Monoclinic Sc2Ge2Sb2Te3Se5 from first principles

This crystal was derived from ScGeSbTe4 (R3m; itself made from GeSb2Te4 by substitution) by replacing 62.5% of the Te by Se in an ordered pattern.

How was it computed?
rev-vdW-DF2: plane-wave DFT (VASP), gave the structure
r2SCAN: meta-GGA DFT (GPAW), at the rev-vdW-DF2 geometry

Computing times, on virtual CPUs of a shared server
Method | k-points | One run
rev-vdW-DF2 (VASP) | 7×4×2 | not given
r2SCAN (GPAW) | 7×4×2 | 8.7 min on 8 CPUs
One run is the wall time to compute the 14-atom cell from scratch, at fixed geometry with those k-points, plus any analysis of its bands, orbitals and charges, which differs between methods.

The density of states is a broadened average over interpolated bands, and can be 20% or more from the value at the Fermi level itself. The orbitals' densities at the program's own Fermi level add up to more than the rev-vdW-DF2 density of states. Two such values in three are over 10% too low, and some by half.

What does the calculation predict?
Property | Method and value
Formation energy (eV/atom) | rev-vdW-DF2 gives −0.666
Volume per atom (Å³) | rev-vdW-DF2 gives 26.75
Density of states within 0.4 eV of E_F (states/eV per atom) | rev-vdW-DF2 gives 0.13, r2SCAN gives 0.09

It has no band gap in rev-vdW-DF2.

What is known of its stability?
Its rev-vdW-DF2 energy of mixing from ScGeSbTe4 and ScGeSbSe4 in the R3m structure is −3 meV/atom.

Where are the atoms?
The crystal is monoclinic (Pm). Its primitive cell in fractional coordinates:
a, b, c = 4.014, 6.905, 13.754 Å; α, β, γ = 100.77°, 90°, 90°
Sc 0 0.9891 0.9959
Sc 0.5 0.5107 0.9989
Ge 0.5 0.9368 0.2843
Ge 0 0.4338 0.2929
Sb 0.5 0.0709 0.7286
Sb 0 0.5668 0.7197
Se 0 0.1337 0.3829
Se 0 0.8648 0.6128
Se 0 0.2907 0.8833
Se 0.5 0.79 0.8802
Se 0 0.7054 0.1038
Te 0.5 0.6478 0.409
Te 0.5 0.3477 0.5869
Te 0.5 0.2118 0.1206